Monoclinic Mg2FeB6 from first principles

Mg2FeB6 was derived from Mg2MnB6 (C2/m; itself made from MgB2 by substitution) by replacing Mn by Fe.

How was it computed?
We optimised the atoms and lattice with plane-wave PBE in VASP, keeping the symmetry. We then ran r2SCAN (VASP) on the result. For comparison we relaxed it with the machine-learned potential MACE-MPA-0.

Computing times, on virtual CPUs of a shared server
Method | k-points | Work | Runs | Total CPU time
PBE (VASP) | 10×10×5 | 4 cells of 9 atoms, relaxed | 23 | 2.2 h
r2SCAN (VASP) | 10×10×5 | 4 cells of 9 atoms, fixed geometry | 4 | 1.7 h
MACE-MPA-0 | n/a | 4 cells of 9 atoms, relaxed, some with phonons and elastic constants | 140 | 3.1 min
This crystal was computed as one of a series. A total includes any relaxation, mostly from another method's geometry, and further runs for band edges, spin states, other properties or references, whose cells and meshes can differ.

Bulk Mg2FeB6 was computed with parallel spins. At its relaxed geometry under PBE, one antiparallel start ends about 185 meV per magnetic atom higher, and no other order was tried.

What does the calculation predict?
Property | Method and value
Formation energy (eV/atom) | PBE gives −0.097, MACE-MPA-0 gives −0.117
Spin moment per atom (μB) | PBE gives 0.24, r2SCAN gives 0.30
Volume per atom (Å³) | PBE gives 8.87, MACE-MPA-0 gives 8.81
Bulk modulus (GPa) | MACE-MPA-0 gives 188

It has no band gap in PBE, and the states at the Fermi level are mainly Fe d. Local-orbital PBEsol in the program CP2K has no result, as it didn't converge within the allowed steps.

What is known of its stability?
At 0 K, MACE-MPA-0 finds no imaginary vibration in a supercell of 72 atoms.

Where are the atoms?
data_Mg2FeB6
_symmetry_space_group_name_H-M 'C2/m'
_symmetry_Int_Tables_number 12
_cell_length_a 8.546
_cell_length_b 3.017
_cell_length_c 6.218
_cell_angle_alpha 90
_cell_angle_beta 95.05
_cell_angle_gamma 90
loop_
_atom_site_label
_atom_site_fract_x
_atom_site_fract_y
_atom_site_fract_z
B1 0.6075 0 0.2692
B2 0.7204 0 0.055
B3 0.0527 0 0.3833
Mg1 0.3334 0 0.3314
Fe1 0 0 0